Orthorhombic Y2Ir2In from first principles

The starting structure is a calculated one from the Open Quantum Materials Database.

How was it computed?
r2SCAN: meta-GGA DFT (our DFT code), gave the structure
HSE06: hybrid DFT (our DFT code), relaxed for itself

Computing times, on virtual CPUs of a shared AMD EPYC server
Method | k-points | One run
r2SCAN (our DFT code) | 11×11×11 | 2 min on 1 CPU
SCAN+rVV10 (VASP) | 11×11×11 | not given
r2SCAN+D3(BJ) (our DFT code) | 11×11×11 | 91 s on 2 CPUs
HISS (our DFT code) | 9×9×9 | 49 s on 8 CPUs
HSE06 (our DFT code) | 9×9×9 | 38 s on 8 CPUs
One run is the wall time to compute the 5-atom cell from scratch, at fixed geometry with those k-points, plus any analysis of its bands, orbitals and charges, which differs between methods.

The plasma energy is the unscreened one, from the bands' slopes on the Fermi surface, which was sampled on a fine grid of its own, and not on the k-mesh. It is not the plasmon's energy, which is shifted by transitions between bands. Among metals that have been measured, Drude fits to optical data mostly come within 10% of such values for simple and noble metals. They are up to about 40% lower for transition metals and their compounds, and lower still for strongly correlated ones. The mean over directions is a root mean square. Spin-orbit coupling can matter with Ir: in tests on metals with 5d elements, it lowered the plasma energy by 5% typically and 17% at most. The resistivity is only the part that phonons cause in a perfect, ordered crystal, by the Boltzmann equation with harmonic phonons and no thermal expansion. In tests, half of 74 compounds measured 1.1 to 2 times r2SCAN's value, or 1.2 to 2.1 times PBEsol's, in part from their defects. A quarter measured more, carbides often several times as much, and a few about a third less than was computed. Spin-orbit coupling is left out, and can matter with Ir: in tests with Ta, W, Re, Ir and Pt, leaving it out put the resistivity 4 to 36% low. The mean over directions is the inverse of the mean conductivity, and is near a polycrystal's value. HSE06 tends to make a metal's bands too wide and its moments too large, so a GGA is often nearer to measurement.

Where are the atoms?
{"space_group": "Immm (No. 71)", "abc_angstrom": [4.38, 5.893, 8.32], "angles": [90, 90, 90], "sites": [["Y", "4i", 0, 0, 0.2952], ["In", "2b", 0.5, 0, 0], ["Ir", "4g", 0, 0.2821, 0]]}

What does the calculation predict?
Method | Formation energy (eV/atom) | Volume per atom (Å³) | Resistivity from phonons at 300 K (mean over directions), in μΩ cm | Drude plasma energy (mean over directions), in eV
r2SCAN | −0.861 | 21.48 | 53.6 | 3.80
HSE06 | −0.885 | 21.33 | n/a | n/a

It has no band gap in r2SCAN, and the states at the Fermi level are mainly Ir d and Y d. It has none in HISS or HSE06 either. Local-orbital vdW-DF2 in the program SIESTA disagrees on the volume per atom, giving 23.36 Å³.

What is known of its stability?
At 0 K, r2SCAN finds no imaginary vibration in a supercell of 320 atoms.